Relaxed structures: HfAg3

One point defect at a time was put into HfAg3: Ag vacancy (site 2 of 3); Hf vacancy; H interstitial. The perfect cell has 32 atoms. Its lattice was held, and the atoms relaxed.

HfAg3 (P4/nmm), relaxed in r2SCAN:
{"group": "P4/nmm", "origin": 2, "cell": {"a": 3.219, "c": 14.303}, "sites": [["Ag", "2c", 0.25, 0.25, 0.3225], ["Ag", "2c", 0.25, 0.25, 0.5586], ["Ag", "2c", 0.25, 0.25, 0.7967], ["Hf", "2c", 0.25, 0.25, 0.0705]]}

HfAg3 (P4/nmm), relaxed in PBEsol:
{"group": "P4/nmm", "origin": 2, "cell": {"a": 3.211, "c": 13.909}, "sites": [["Ag", "2c", 0.25, 0.25, 0.3233], ["Ag", "2c", 0.25, 0.25, 0.5583], ["Ag", "2c", 0.25, 0.25, 0.7957], ["Hf", "2c", 0.25, 0.25, 0.0715]]}

A neutral Ag vacancy (site 2 of 3) in HfAg3 (P4/nmm), 32-atom cell, relaxed in r2SCAN:
{"group": "I4mm", "cell": {"a": 6.439, "c": 28.606}, "sites": [["Ag", "2a", 0, 0, 0.1581], ["Ag", "2a", 0, 0, 0.3995], ["Ag", "2a", 0, 0, 0.6681], ["Ag", "2a", 0, 0, 0.778], ["Ag", "2a", 0, 0, 0.8938], ["Ag", "4b", 0, 0.5, 0.1637], ["Ag", "4b", 0, 0.5, 0.2794], ["Ag", "4b", 0, 0.5, 0.396], ["Ag", "8c", 0.2332, 0.2332, 0.224], ["Ag", "8c", 0.239, 0.239, 0.3356], ["Ag", "8c", 0.243, 0.243, 0.6027], ["Hf", "2a", 0, 0, 0.0363], ["Hf", "2a", 0, 0, 0.5337], ["Hf", "4b", 0, 0.5, 0.0351], ["Hf", "8c", 0.2478, 0.2478, 0.964]]}

A neutral Ag vacancy (site 2 of 3) in HfAg3 (P4/nmm), 32-atom cell, relaxed in PBEsol:
{"group": "I4mm", "cell": {"a": 6.422, "c": 27.817}, "sites": [["Ag", "2a", 0, 0, 0.1575], ["Ag", "2a", 0, 0, 0.3999], ["Ag", "2a", 0, 0, 0.6692], ["Ag", "2a", 0, 0, 0.7782], ["Ag", "2a", 0, 0, 0.8924], ["Ag", "4b", 0, 0.5, 0.164], ["Ag", "4b", 0, 0.5, 0.2793], ["Ag", "4b", 0, 0.5, 0.3955], ["Ag", "8c", 0.2321, 0.2321, 0.2241], ["Ag", "8c", 0.2374, 0.2374, 0.3353], ["Ag", "8c", 0.2415, 0.2415, 0.6032], ["Hf", "2a", 0, 0, 0.0372], ["Hf", "2a", 0, 0, 0.5336], ["Hf", "4b", 0, 0.5, 0.0355], ["Hf", "8c", 0.2468, 0.2468, 0.9634]]}

A neutral Hf vacancy in HfAg3 (P4/nmm), 32-atom cell, relaxed in r2SCAN:
{"group": "I4mm", "cell": {"a": 6.439, "c": 28.606}, "sites": [["Ag", "2a", 0, 0, 0.1672], ["Ag", "2a", 0, 0, 0.2738], ["Ag", "2a", 0, 0, 0.4025], ["Ag", "2a", 0, 0, 0.6506], ["Ag", "2a", 0, 0, 0.7847], ["Ag", "2a", 0, 0, 0.899], ["Ag", "4b", 0, 0.5, 0.1587], ["Ag", "4b", 0, 0.5, 0.279], ["Ag", "4b", 0, 0.5, 0.4], ["Ag", "8c", 0.228, 0.228, 0.0981], ["Ag", "8c", 0.2349, 0.2349, 0.7191], ["Ag", "8c", 0.2415, 0.2415, 0.3394], ["Hf", "2a", 0, 0, 0.5383], ["Hf", "4b", 0, 0.5, 0.0374], ["Hf", "8c", 0.2496, 0.2496, 0.9679]]}

A neutral Hf vacancy in HfAg3 (P4/nmm), 32-atom cell, relaxed in PBEsol:
{"group": "I4mm", "cell": {"a": 6.422, "c": 27.817}, "sites": [["Ag", "2a", 0, 0, 0.1677], ["Ag", "2a", 0, 0, 0.2736], ["Ag", "2a", 0, 0, 0.4032], ["Ag", "2a", 0, 0, 0.6502], ["Ag", "2a", 0, 0, 0.7851], ["Ag", "2a", 0, 0, 0.8982], ["Ag", "4b", 0, 0.5, 0.1588], ["Ag", "4b", 0, 0.5, 0.279], ["Ag", "4b", 0, 0.5, 0.3998], ["Ag", "8c", 0.227, 0.227, 0.0981], ["Ag", "8c", 0.2343, 0.2343, 0.7191], ["Ag", "8c", 0.2404, 0.2404, 0.3394], ["Hf", "2a", 0, 0, 0.5385], ["Hf", "4b", 0, 0.5, 0.0379], ["Hf", "8c", 0.2484, 0.2484, 0.9676]]}

A neutral H interstitial in HfAg3 (P4/nmm), 32-atom cell, relaxed in r2SCAN:
{"group": "I4mm", "cell": {"a": 6.439, "c": 28.606}, "sites": [["Ag", "2a", 0, 0, 0.1602], ["Ag", "2a", 0, 0, 0.2736], ["Ag", "2a", 0, 0, 0.3986], ["Ag", "2a", 0, 0, 0.6582], ["Ag", "2a", 0, 0, 0.7797], ["Ag", "2a", 0, 0, 0.8883], ["Ag", "4b", 0, 0.5, 0.1595], ["Ag", "4b", 0, 0.5, 0.2767], ["Ag", "4b", 0, 0.5, 0.3964], ["Ag", "8c", 0.241, 0.241, 0.336], ["Ag", "8c", 0.2453, 0.2453, 0.7185], ["Ag", "8c", 0.25, 0.25, 0.1001], ["H", "2a", 0, 0, 0.9651], ["Hf", "2a", 0, 0, 0.0355], ["Hf", "2a", 0, 0, 0.5335], ["Hf", "4b", 0, 0.5, 0.0342], ["Hf", "8c", 0.2492, 0.2492, 0.9628]]}

A neutral H interstitial in HfAg3 (P4/nmm), 32-atom cell, relaxed in PBEsol:
{"group": "I4mm", "cell": {"a": 6.422, "c": 27.817}, "sites": [["Ag", "2a", 0, 0, 0.1604], ["Ag", "2a", 0, 0, 0.2735], ["Ag", "2a", 0, 0, 0.3984], ["Ag", "2a", 0, 0, 0.659], ["Ag", "2a", 0, 0, 0.7793], ["Ag", "2a", 0, 0, 0.8877], ["Ag", "4b", 0, 0.5, 0.1599], ["Ag", "4b", 0, 0.5, 0.2767], ["Ag", "4b", 0, 0.5, 0.3958], ["Ag", "8c", 0.2412, 0.2412, 0.3357], ["Ag", "8c", 0.2459, 0.2459, 0.7186], ["Ag", "8c", 0.2493, 0.2493, 0.6007], ["H", "2a", 0, 0, 0.9642], ["Hf", "2a", 0, 0, 0.0365], ["Hf", "2a", 0, 0, 0.5337], ["Hf", "4b", 0, 0.5, 0.0347], ["Hf", "8c", 0.2487, 0.2487, 0.9623]]}
